Ag7Al (Fm-3m)

The starting structure is a calculated one from the Alexandria database (agm003264438).

Our DFT code relaxed the cell in r2SCAN, with our DFT code's soft PAW datasets, plane waves to 500 eV, Gaussian smearing of 0.1 eV. A copy was also relaxed with PBEsol (our DFT code), the machine-learned potential PET-OMat-S and AM05 (VASP).

Computing times, on virtual CPUs of a shared AMD EPYC server
Method | k-points | One run
r2SCAN (our DFT code) | 9×9×9 | 31 s on 1 CPU
PBEsol (our DFT code) | 9×9×9 | 24 s on 1 CPU
AM05 (VASP) | 9×9×9 | not given
r2SCAN+D3(BJ)-ATM (our DFT code) | 9×9×9 | 21 s on 1 CPU
HSE06 (our DFT code) | 7×7×7 | 28 s on 8 CPUs
PET-OMat-S | n/a | under 1 s on 1 CPU
One run is the wall time to compute the 8-atom cell from scratch, at fixed geometry with those k-points, plus any analysis of its bands, orbitals and charges, which differs between methods.

The resistivity is only the part that phonons cause in a perfect, ordered crystal, by the Boltzmann equation with harmonic phonons and no thermal expansion. In tests, half of 74 compounds measured 1.1 to 2 times r2SCAN's value, or 1.2 to 2.1 times PBEsol's, in part from their defects. A quarter measured more, carbides often several times as much, and a few about a third less than was computed. The density of states is a broadened average over interpolated bands, and can be 20% or more from the value at the Fermi level itself.

The crystal is cubic, Fm-3m (No. 225), with a = 8.162 Å. Its sites are Al 4b (0, 0, 1/2); Ag 4a (0, 0, 0), 24d (0, 1/4, 1/4).

At 0 K, r2SCAN finds no imaginary vibration in a supercell of 64 atoms.

Property | r2SCAN | PBEsol | PET-OMat-S | AM05
Formation energy (eV/atom) | −0.020 | −0.052 | −0.044 | −0.050
Volume per atom (Å³) | 16.99 | 16.47 | 17.48 | 16.44
Resistivity from phonons at 300 K (mean over directions), in μΩ cm | 5.00 | 4.60 | n/a | n/a
Bulk modulus (GPa) | n/a | 120 | 91 | n/a
Density of states at E_F (states/eV per atom) | 0.21 | 0.23 | n/a | 0.23
Shear modulus (GPa) | n/a | 41 | 25 | n/a
Debye temperature from elasticity (K) | n/a | 268 | 213 | n/a
Highest phonon at Γ (cm⁻¹) | n/a | 198 | 179 | n/a

It has no band gap in r2SCAN, and the states at the Fermi level are mainly Ag s and Al p. It has none in HSE06 either.